Crystal record: Al6N5P (Cm)

Al6N5P was built from Ga6N5P (Cm; itself made from GaN by substitution) by replacing Ga by Al.

Method
Structure relaxed by PBE in the program VASP. Relaxed separately: the machine-learned potential SevenNet-0.

Computing times, on virtual CPUs of a shared server
Method | k-points | One run
PBE (VASP) | 7×7×3 | 2.4 min on 1 CPU
SevenNet-0 | n/a | under 1 s on 1 CPU
One run is the wall time to compute the 12-atom cell from scratch, at fixed geometry with those k-points, plus any analysis of its bands, orbitals and charges, which differs between methods.

The formation energy's elemental references include orthorhombic P.

Structure
The crystal is monoclinic (Cm). Its primitive cell in extended XYZ format, in Å:
12
Lattice="0.8476 -3.1396 0 5.3254 3.122 0.0111 -1.9872 -0.5365 7.438" pbc="T T T"
N 5.409 -0.224 2.522
N 3.921 -0.626 5.578
N 0.682 -1.5 5.166
N 1.345 -1.321 0.453
N 3.651 0.986 0.039
P 2.299 0.621 3.032
Al 4.188 1.131 1.92
Al 2.408 -1.034 4.495
Al -0.617 -0.167 4.519
Al 3.371 0.91 6.572
Al 1.067 -1.396 7.067
Al 0.764 0.206 1.477

Properties
Property | Method and value
Band gap (eV) | PBE gives 0.60
Formation energy (eV/atom) | PBE gives −1.098, SevenNet-0 gives −1.106
Volume per atom (Å³) | PBE gives 12.01, SevenNet-0 gives 11.96
Bulk modulus (GPa) | SevenNet-0 gives 152
Harmonic-mean electron mass (m_e) | PBE gives 0.275

In PBE the gap is indirect; the valence edge is mainly P p; the conduction edge is mainly N s and Al s.

Stability
At 0 K, SevenNet-0 finds no imaginary vibration in a supercell of 24 atoms.